Relaxed structures: Mo3CP2

Films of Mo3CP2 with (10-10) faces were cut to different thicknesses. Each has the bulk's composition, and bare surfaces. Indices refer to the conventional cell of the ordered crystal (R32). On the hexagonal axes of the simpler crystal in which C and P aren't told apart, (10-10) is of the type {11-20}. The in-plane lattice was held at the bulk's, and all atoms relaxed.

The (10-10) surface of Mo3CP2 (R32), 4.7 Å film, relaxed in PBEsol:
18
Lattice="5.4036 0 0 0 9.1358 0 0 0 16.347" pbc="T T F"
P 0.663 4.543 6.258
P 0.932 7.575 6.33
Mo 2.509 0.287 6.745
Mo 2.685 5.877 6.794
Mo 2.552 3.131 7.093
C 1.116 1.617 7.156
P 3.718 7.708 7.935
Mo 0.047 6.04 8.102
Mo 0.241 0 8.174
Mo 0.047 3.096 8.245
C 3.735 4.568 8.174
P 3.718 1.428 8.412
C 1.116 7.518 9.191
Mo 2.552 6.005 9.254
Mo 2.685 3.259 9.553
Mo 2.509 8.849 9.602
P 0.932 1.561 10.017
P 0.663 4.593 10.089

The (10-10) surface of Mo3CP2 (R32), 6.2 Å film, relaxed in PBEsol:
24
Lattice="5.4036 0 0 0 9.1358 0 0 0 17.9069" pbc="T T F"
P 0.64 4.594 6.336
P 0.931 7.477 6.448
Mo 2.48 0.193 6.669
Mo 2.69 5.843 6.854
Mo 2.552 3.141 7.002
C 1.142 1.593 7.064
P 3.619 7.653 8.023
P 3.738 1.468 8.11
Mo 0.162 9.102 8.15
Mo 0.042 3.086 8.198
Mo 5.402 6.059 8.225
C 3.62 4.581 8.284
C 0.918 7.6 9.623
Mo 2.7 6.122 9.682
Mo 2.743 9.095 9.709
P 1.036 1.577 9.797
Mo 2.864 3.08 9.757
P 0.917 4.528 9.884
C 3.844 1.452 10.843
Mo 5.254 9.04 10.905
Mo 5.391 6.338 11.053
Mo 5.182 2.853 11.238
P 3.633 4.704 11.459
P 3.342 7.587 11.571

The (10-10) surface of Mo3CP2 (R32), 7.8 Å film, relaxed in PBEsol:
30
Lattice="5.4036 0 0 0 9.1358 0 0 0 19.4669" pbc="T T F"
P 0.671 4.629 6.312
P 0.918 7.484 6.478
Mo 2.473 0.179 6.646
Mo 2.698 5.866 6.833
C 1.128 1.57 7.039
Mo 2.533 3.108 6.966
P 3.697 1.414 8.148
Mo 5.373 3.065 8.085
P 3.592 7.69 8.064
C 3.611 4.58 8.243
Mo 5.392 6.084 8.231
Mo 0.169 9.086 8.222
Mo 2.905 3.045 9.733
P 0.948 4.49 9.702
Mo 2.704 6.106 9.657
C 0.932 7.613 9.733
P 0.948 1.6 9.765
Mo 2.704 9.12 9.81
Mo 5.392 0.007 11.235
C 3.611 1.511 11.224
Mo 0.169 6.14 11.245
P 3.697 4.677 11.318
Mo 5.373 3.026 11.382
P 3.592 7.537 11.403
C 1.128 4.52 12.428
Mo 2.533 2.983 12.501
Mo 2.698 0.225 12.634
Mo 2.473 5.912 12.821
P 0.918 7.742 12.989
P 0.671 1.462 13.155

The (10-10) surface of Mo3CP2 (R32), 9.4 Å film, relaxed in PBEsol:
36
Lattice="5.4036 0 0 0 9.1358 0 0 0 21.0268" pbc="T T F"
P 0.684 4.621 6.292
P 0.92 7.481 6.478
Mo 2.482 0.175 6.676
Mo 2.69 5.858 6.831
C 1.124 1.576 7.031
Mo 2.532 3.094 6.985
Mo 5.352 3.067 8.057
P 3.593 7.678 8.066
P 3.695 1.421 8.186
Mo 5.388 6.073 8.214
Mo 0.162 9.082 8.2
C 3.603 4.563 8.253
Mo 2.663 6.085 9.626
P 0.917 1.611 9.748
P 0.932 4.461 9.696
C 0.927 7.614 9.697
Mo 2.879 3.033 9.786
Mo 2.684 9.129 9.813
Mo 5.386 0.007 11.214
Mo 0.178 6.102 11.241
C 3.629 1.521 11.33
P 3.634 4.675 11.33
P 3.619 7.525 11.279
Mo 5.365 3.051 11.401
Mo 2.864 0.054 12.827
Mo 2.687 3.063 12.813
C 0.901 4.573 12.773
P 0.993 7.715 12.841
P 0.891 1.458 12.961
Mo 2.65 6.069 12.97
Mo 5.234 6.042 14.042
C 3.826 7.56 13.996
Mo 5.392 3.278 14.196
Mo 5.184 8.961 14.351
P 3.622 1.655 14.549
P 3.386 4.515 14.734
